Relaxed structures: SrZn13

One point defect at a time was put into SrZn13: Zn vacancy (12-fold site); Zn interstitial. The perfect cell has 28 atoms. Its lattice was held, and the atoms relaxed.

SrZn13 (Fm-3c), relaxed in PBEsol (GPAW):
{"group": "Fm-3c", "cell": {"a": 12.017}, "sites": [["Sr", "8a", 0.25, 0.25, 0.25], ["Zn", "8b", 0, 0, 0], ["Zn", "96i", 0, 0.12, 0.1793]]}

A neutral Zn vacancy (12-fold site) in SrZn13 (Fm-3c), 28-atom cell, relaxed in PBEsol (GPAW):
{"group": "Fm-3", "cell": {"a": 12.017}, "sites": [["Sr", "8c", 0.25, 0.25, 0.25], ["Zn", "4b", 0, 0, 0.5], ["Zn", "48h", 0, 0.1142, 0.1756], ["Zn", "48h", 0, 0.1806, 0.3777]]}

A neutral Zn interstitial in SrZn13 (Fm-3c), 28-atom cell, relaxed in PBEsol (GPAW):
29
Lattice="0 6.0085 6.0085 6.0085 0 6.0085 6.0085 6.0085 0" pbc="T T T"
Zn 4.52 6.028 2.108
Zn 7.497 6.027 2.106
Sr 2.743 2.859 2.9
Zn 6.009 7.417 3.845
Zn 4.861 4.336 3.858
Zn 7.147 4.335 3.855
Zn 6.007 2.169 4.562
Zn 3.749 6.279 4.591
Zn 8.268 6.273 4.591
Zn 6.01 9.866 4.566
Zn 6.008 5.926 5.886
Zn 2.137 4.581 5.974
Zn 9.882 4.582 5.975
Zn 2.129 7.478 6.008
Zn 9.888 7.477 6.007
Zn 6.009 12.005 6.012
Zn 4.598 8.201 6.058
Zn 7.419 8.199 6.055
Zn 4.495 3.851 6.198
Zn 7.524 3.853 6.195
Zn 6.009 2.122 7.434
Zn 3.889 6.035 7.43
Zn 8.129 6.035 7.429
Zn 6.007 9.904 7.564
Zn 6.009 7.444 8.123
Zn 6.01 4.591 8.164
Sr 9.273 8.872 8.91
Zn 4.607 6.034 9.845
Zn 7.411 6.035 9.845
